Crystal record: PdNiAuZn (P4222)

This crystal was modelled from PdNiAuZn (F-43m; itself made from PdAuCu2 by substitution) by rearranging the Pd and Au atoms into a pattern of space group P4222.

We optimised the atoms and lattice with plane-wave PBEsol in VASP, keeping the symmetry. For comparison we relaxed it with the machine-learned potential PET-OMat-S.

Computing times, on virtual CPUs of a shared server
Method | k-points | One run
PBEsol (VASP) | 5×5×5 | 2.3 min on 4 CPUs
SCAN (VASP) | 5×5×5 | 4.4 min on 16 CPUs
PET-OMat-S | n/a | under 1 s on 1 CPU
One run is the wall time to compute the 16-atom cell from scratch, at fixed geometry with those k-points, plus any analysis of its bands, orbitals and charges, which differs between methods.

A machine-learned potential finds that this structure, once disturbed, distorts and gains at least 16 meV per atom. The density of states is a broadened average over interpolated bands, and can be 20% or more from the value at the Fermi level itself. The properties listed below are for a state with no moment on Ni.

The crystal is tetragonal (P4222). Its primitive cell in POSCAR format:
PdNiAuZn
1.0
0 0 -6.1712
0 -6.1712 0
-5.7665 0 0
Ni Zn Pd Au
4 4 4 4
Direct
0.7476 0.7524 0.75
0.7476 0.2476 0.25
0.2524 0.7524 0.25
0.2524 0.2476 0.75
0.257 0.243 0.25
0.257 0.757 0.75
0.743 0.243 0.75
0.743 0.757 0.25
0.5 0.5 0.5
0.5 0 0
0 0 0
0.5 0 0.5
0 0.5 0
0 0 0.5
0 0.5 0.5
0.5 0.5 0

Property | PBEsol | PET-OMat-S
Formation energy (eV/atom) | −0.194 | −0.196
Volume per atom (Å³) | 13.73 | 14.40
Density of states within 0.4 eV of E_F (states/eV per atom) | 0.68 | n/a

It has no band gap in PBEsol, and the states at the Fermi level are mainly Ni d and Pd d. PBEsol in the program GPAW has no result, as it didn't converge within the allowed steps.

At 0 K, PET-OMat-S finds it unstable, with imaginary vibration at the zone centre (down to 30i cm⁻¹). In PBEsol another ordering, of space group P42/mmc, lies 30 meV/atom lower.